Relaxed structures: Rh3Ni2Cu

In Rh3Ni2Cu, every Rh atom was replaced by Ru or Ir. Each began in the structure of Rh3Ni2Cu, and the atoms and the lattice relaxed within its symmetry.

Rh3Ni2Cu (P3m1), spin-polarized, relaxed in r2SCAN (VASP):
{"group": "P3m1", "cell": {"a": 2.644, "c": 12.546}, "sites": [["Cu", "1a", 0, 0, 0.2412], ["Ni", "1c", "2/3", "1/3", 0.0829], ["Ni", "1c", "2/3", "1/3", 0.7544], ["Rh", "1a", 0, 0, 0.5897], ["Rh", "1a", 0, 0, 0.9195], ["Rh", "1c", "2/3", "1/3", 0.4123]]}

Ru3Ni2Cu (P3m1), relaxed in PBEsol (VASP):
{"group": "P3m1", "cell": {"a": 2.631, "c": 12.273}, "sites": [["Cu", "1a", 0, 0, 0.2421], ["Ni", "1c", "2/3", "1/3", 0.0805], ["Ni", "1c", "2/3", "1/3", 0.7544], ["Ru", "1a", 0, 0, 0.5858], ["Ru", "1a", 0, 0, 0.9191], ["Ru", "1c", "2/3", "1/3", 0.4181]]}

Ir3Ni2Cu (P3m1), relaxed in r2SCAN (VASP) (doubtful):
{"group": "P3m1", "cell": {"a": 2.676, "c": 12.451}, "sites": [["Cu", "1a", 0, 0, 0.2393], ["Ir", "1a", 0, 0, 0.591], ["Ir", "1a", 0, 0, 0.9201], ["Ir", "1c", "2/3", "1/3", 0.4132], ["Ni", "1c", "2/3", "1/3", 0.0808], ["Ni", "1c", "2/3", "1/3", 0.7557]]}
